Relaxed structures: ScN

The outermost plane of Sc on both faces of a (001) film of ScN was replaced by Al, Ti or In. The film has 10 atoms in its cell. They relaxed, at the in-plane lattice that an earlier step gave it.

A (001) film of ScN, about 11 Å thick, relaxed in PBEsol (VASP):
10
Lattice="3.1626 0 0 0 3.1626 0 0 0 21.9292" pbc="T T F"
N 0 0 6.542
Sc 1.581 1.581 6.553
Sc 0 0 8.728
N 1.581 1.581 8.719
N 0 0 10.965
Sc 1.581 1.581 10.965
Sc 0 0 13.201
N 1.581 1.581 13.21
N 0 0 15.387
Sc 1.581 1.581 15.377

A (001) film of ScN, about 11 Å thick, with Al for the outermost Sc, relaxed in PBEsol (VASP):
10
Lattice="3.1626 0 0 0 3.1626 0 0 0 21.847" pbc="T T F"
N 0 0 6.533
Al 1.581 1.581 6.672
Sc 0 0 8.673
N 1.581 1.581 8.662
N 0 0 10.923
Sc 1.581 1.581 10.923
Sc 0 0 13.174
N 1.581 1.581 13.185
Al 1.581 1.581 15.175
N 0 0 15.314

A (001) film of ScN, about 11 Å thick, with Ti for the outermost Sc, relaxed in PBEsol (VASP):
10
Lattice="3.1626 0 0 0 3.1626 0 0 0 21.847" pbc="T T F"
N 0 0 6.56
Ti 1.581 1.581 6.708
N 1.581 1.581 8.633
Sc 0 0 8.742
N 0 0 10.923
Sc 1.581 1.581 10.923
Sc 0 0 13.105
N 1.581 1.581 13.214
Ti 1.581 1.581 15.139
N 0 0 15.287

A (001) film of ScN, about 11 Å thick, with In for the outermost Sc, relaxed in PBEsol (VASP):
10
Lattice="3.1626 0 0 0 3.1626 0 0 0 21.847" pbc="T T F"
N 0 0 6.367
In 1.581 1.581 6.353
Sc 0 0 8.676
N 1.581 1.581 8.709
N 0 0 10.923
Sc 1.581 1.581 10.923
N 1.581 1.581 13.138
Sc 0 0 13.171
N 0 0 15.48
In 1.581 1.581 15.494
